Relaxed structures: MgCdSn2O6

Hydrostatic pressure was applied to MgCdSn2O6. The atoms and the lattice relaxed at each pressure.

MgCdSn2O6 (R3), at 2.5 GPa, relaxed in PBEsol (VASP):
{"group": "R3", "cell": {"a": 5.377, "c": 14.292}, "sites": [["Cd", "3a", 0, 0, 0.3709], ["Mg", "3a", 0, 0, 0.643], ["O", "9b", 0.0038, 0.3125, 0.244], ["O", "9b", 0.0272, 0.6255, 0.4165], ["Sn", "3a", 0, 0, 0.1525], ["Sn", "3a", 0, 0, 0.852]]}

MgCdSn2O6 (R3), at 5 GPa, relaxed in PBEsol (VASP):
{"group": "R3", "cell": {"a": 5.358, "c": 14.164}, "sites": [["Cd", "3a", 0, 0, 0.6283], ["Mg", "3a", 0, 0, 0.357], ["O", "9b", 0.0251, 0.3534, 0.4224], ["O", "9b", 0.069, 0.7082, 0.9174], ["Sn", "3a", 0, 0, 0.1475], ["Sn", "3a", 0, 0, 0.8478]]}

MgCdSn2O6 (R3), at 10 GPa, relaxed in PBEsol (VASP):
{"group": "R3", "cell": {"a": 5.324, "c": 13.925}, "sites": [["Cd", "3a", 0, 0, 0.3733], ["Mg", "3a", 0, 0, 0.6429], ["O", "9b", 0.0069, 0.3143, 0.2446], ["O", "9b", 0.0279, 0.6244, 0.415], ["Sn", "3a", 0, 0, 0.1516], ["Sn", "3a", 0, 0, 0.8536]]}
